Relaxed structures: Cd3STe2

In Cd3STe2, every Cd atom was replaced by Mg or Hg. Each began in the structure of Cd3STe2, and the atoms and the lattice relaxed within its symmetry.

Cd3STe2 (P-3m1), unstable to distortion according to a learned potential, relaxed in PBEsol (Quantum ESPRESSO):
{"group": "P-3m1", "cell": {"a": 4.082, "c": 10.2}, "sites": [["Cd", "1a", 0, 0, 0], ["Cd", "2d", "1/3", "2/3", 0.3567], ["S", "1b", 0, 0, 0.5], ["Te", "2d", "1/3", "2/3", 0.8232]]}

Hg3STe2 (P-3m1), held on the lattice of Cd3STe2, relaxed in PBEsol (Quantum ESPRESSO):
{"group": "P-3m1", "cell": {"a": 4.083, "c": 10.2}, "sites": [["Hg", "1a", 0, 0, 0], ["Hg", "2d", "1/3", "2/3", 0.3553], ["S", "1b", 0, 0, 0.5], ["Te", "2d", "1/3", "2/3", 0.825]]}
